GaAlB2P4 (Amm2)

This crystal was modelled from GaAlB2As4 (Amm2; itself made from AlAs by substitution) by replacing As by P.

Structure relaxed by r2SCAN in the program VASP. Also run on that structure: the hybrid HSE06 (VASP).

Computing times, on virtual CPUs of a shared Intel Xeon server
Method | k-points | One run
r2SCAN (VASP) | 7×4×4 | 90 s on 1 CPU
TASK (VASP) | 7×4×4 | 69 s on 1 CPU
HSE06 (VASP) | 4×2×2 | 2.4 min on 1 CPU
HSEsol (VASP) | 4×2×2 | 2.7 min on 1 CPU
One run is the wall time to compute the 8-atom cell from scratch, at fixed geometry with those k-points, plus any analysis of its bands, orbitals and charges, which differs between methods.

The formation energy's elemental references include orthorhombic P. A mobility here is the drift mobility that phonons alone allow, with no impurities, defects or alloy disorder; a Hall mobility can be 0.6 to 2 times that. It is from the Boltzmann equation at the r2SCAN geometry, with bands fitted to a separate HSE06 run and spin–orbit coupling added. The phonons and couplings are PBEsol's, as the program for them takes no meta-GGA. The phonons are adjusted to match the speeds of sound and zone-centre vibrations of r2SCAN (VASP), and PBEsol's permittivity is lowered by a rule tuned to measured ones. In tests with r2SCAN the mobility was 0.7 to 1.2 times the highest measured one for the purest crystals (Si, Ge, GaAs and InP). Across 33 crystals this ratio was typically 1.3, as it was with PBEsol, and between 0.8 and 5 in four cases out of five. A change of under about 10% can be numerical. For electrons, two kinds of valley lie so close in energy that HSE06's usual error could change the mobility greatly.

The crystal is orthorhombic (Amm2). Its primitive cell in extended XYZ format, in Å:
8
Lattice="3.4884 0 0 0 3.4851 5.1792 0 -3.4851 5.1792" pbc="T T T"
B 0 -1.741 7.769
B 0 1.741 7.769
Al 1.744 0 0.007
Ga 1.744 0 5.174
P 1.744 1.75 3.676
P 0 0 6.675
P 0 0 1.509
P 1.744 -1.75 3.676

Property | Method and value
Band gap (eV) | r2SCAN gives 1.00, HSE06 gives 1.48
Formation energy (eV/atom) | r2SCAN gives −0.306
Volume per atom (Å³) | r2SCAN gives 15.74
Electron mobility at 300 K (mean over directions), in cm²/(V s) | r2SCAN gives 249

In r2SCAN the valence edge is mainly P p; the conduction edge is mainly B p and P s. PBEsol in the program Quantum ESPRESSO disagrees on the band gap, giving 0.60 eV.

At 0 K, r2SCAN finds no imaginary vibration at the zone centre.